Relaxed structures: Sc2Ag3Ga2

Films of Sc2Ag3Ga2 were cut with (100) or (110) faces. Each has the bulk's composition, and bare surfaces. Indices refer to the conventional cell of the ordered crystal (Cmmm). The in-plane lattice was held at the bulk's, and all atoms relaxed.

Sc2Ag3Ga2 (Cmmm), relaxed in PBEsol:
{"group": "Cmmm", "cell": {"a": 4.1, "b": 18.827, "c": 3.188}, "sites": [["Ag", "2a", 0, 0, 0], ["Ag", "4j", 0, 0.4283, 0.5], ["Ga", "4j", 0, 0.2875, 0.5], ["Sc", "4i", 0, 0.1568, 0]]}

The (100) surface of Sc2Ag3Ga2 (Cmmm), 10.3 Å film, relaxed in r2SCAN:
35
Lattice="3.264 0 0 0 18.9884 0 0 0 21.2186" pbc="T T F"
Ga 1.629 4.119 6.248
Ga 1.629 14.869 6.248
Sc 3.261 6.404 6.506
Sc 3.261 12.584 6.506
Ag 1.629 1.431 6.722
Ag 3.261 9.494 6.738
Ag 1.629 17.557 6.722
Sc 3.261 3.053 8.473
Ga 1.629 5.421 8.528
Ga 1.629 13.567 8.528
Sc 3.261 15.936 8.473
Ag 3.261 0 8.599
Ag 1.629 8.088 8.595
Ag 1.629 10.9 8.595
Ag 1.629 1.377 10.609
Ga 1.629 4.022 10.609
Sc 3.261 6.464 10.609
Ag 3.261 9.494 10.609
Sc 3.261 12.524 10.609
Ga 1.629 14.966 10.609
Ag 1.629 17.612 10.609
Ag 3.261 0 12.619
Ag 1.629 8.088 12.623
Ag 1.629 10.9 12.623
Sc 3.261 3.053 12.745
Ga 1.629 5.421 12.691
Ga 1.629 13.567 12.691
Sc 3.261 15.936 12.745
Ag 1.629 1.431 14.496
Ag 3.261 9.494 14.48
Ag 1.629 17.557 14.496
Sc 3.261 6.404 14.713
Sc 3.261 12.584 14.713
Ga 1.629 4.119 14.97
Ga 1.629 14.869 14.97

The (100) surface of Sc2Ag3Ga2 (Cmmm), 10.3 Å film, relaxed in PBEsol:
35
Lattice="3.1877 0 0 0 18.8271 0 0 0 21.2186" pbc="T T F"
Ga 1.591 4.073 6.252
Ga 1.591 14.754 6.252
Sc 3.185 6.397 6.514
Sc 3.185 12.43 6.514
Ag 1.591 1.416 6.721
Ag 3.185 9.414 6.732
Ag 1.591 17.411 6.721
Sc 3.185 2.994 8.493
Ga 1.591 5.374 8.522
Ga 1.591 13.453 8.522
Sc 3.185 15.833 8.493
Ag 3.185 0 8.605
Ag 1.591 8.021 8.607
Ag 1.591 10.806 8.607
Ag 1.591 1.367 10.609
Ga 1.591 3.995 10.609
Sc 3.185 6.434 10.609
Ag 3.185 9.414 10.609
Sc 3.185 12.394 10.609
Ga 1.591 14.832 10.609
Ag 1.591 17.46 10.609
Ag 3.185 0 12.613
Ag 1.591 8.021 12.611
Ag 1.591 10.806 12.611
Sc 3.185 2.994 12.725
Ga 1.591 5.374 12.697
Ga 1.591 13.453 12.697
Sc 3.185 15.833 12.725
Ag 1.591 1.416 14.498
Ag 3.185 9.414 14.487
Ag 1.591 17.411 14.498
Sc 3.185 6.397 14.705
Sc 3.185 12.43 14.705
Ga 1.591 4.073 14.966
Ga 1.591 14.754 14.966

The (110) surface of Sc2Ag3Ga2 (Cmmm), 12.0 Å film, relaxed in r2SCAN:
21
Lattice="3.264 0.0002 0 -0.0005 9.7136 0 0 0 24.4694" pbc="T T F"
Ga 1.628 6.103 6.846
Ag 1.628 8.875 6.844
Sc 3.26 3.916 7.564
Ag 3.259 0.987 8.308
Sc 3.26 7.615 8.81
Ga 1.628 5.301 9.337
Ag 1.625 2.697 9.939
Ag 1.631 0.003 10.56
Ga 1.628 7.101 11.072
Sc 3.259 4.715 11.581
Ag 3.26 1.763 12.235
Sc 3.261 8.523 12.888
Ga 1.628 6.137 13.397
Ag 1.625 3.522 13.91
Ag 1.632 0.828 14.53
Ga 1.628 7.937 15.132
Sc 3.26 5.624 15.659
Ag 3.261 2.539 16.161
Sc 3.26 9.323 16.906
Ag 1.629 4.364 17.626
Ga 1.628 7.136 17.624

The (110) surface of Sc2Ag3Ga2 (Cmmm), 12.0 Å film, relaxed in PBEsol:
21
Lattice="3.1877 0.0002 0 -0.0005 9.6342 0 0 0 24.4694" pbc="T T F"
Ga 1.59 6.051 6.842
Ag 1.59 8.777 6.832
Sc 3.184 3.835 7.58
Ag 3.185 0.958 8.311
Sc 3.184 7.59 8.827
Ga 1.59 5.257 9.329
Ag 1.593 2.672 9.944
Ag 1.588 0 10.564
Ga 1.59 7.039 11.074
Sc 3.184 4.652 11.584
Ag 3.184 1.748 12.235
Sc 3.183 8.479 12.885
Ga 1.59 6.091 13.395
Ag 1.592 3.496 13.905
Ag 1.588 0.825 14.525
Ga 1.589 7.874 15.14
Sc 3.184 5.541 15.643
Ag 3.183 2.538 16.158
Sc 3.183 9.296 16.889
Ag 1.59 4.353 17.638
Ga 1.589 7.08 17.628
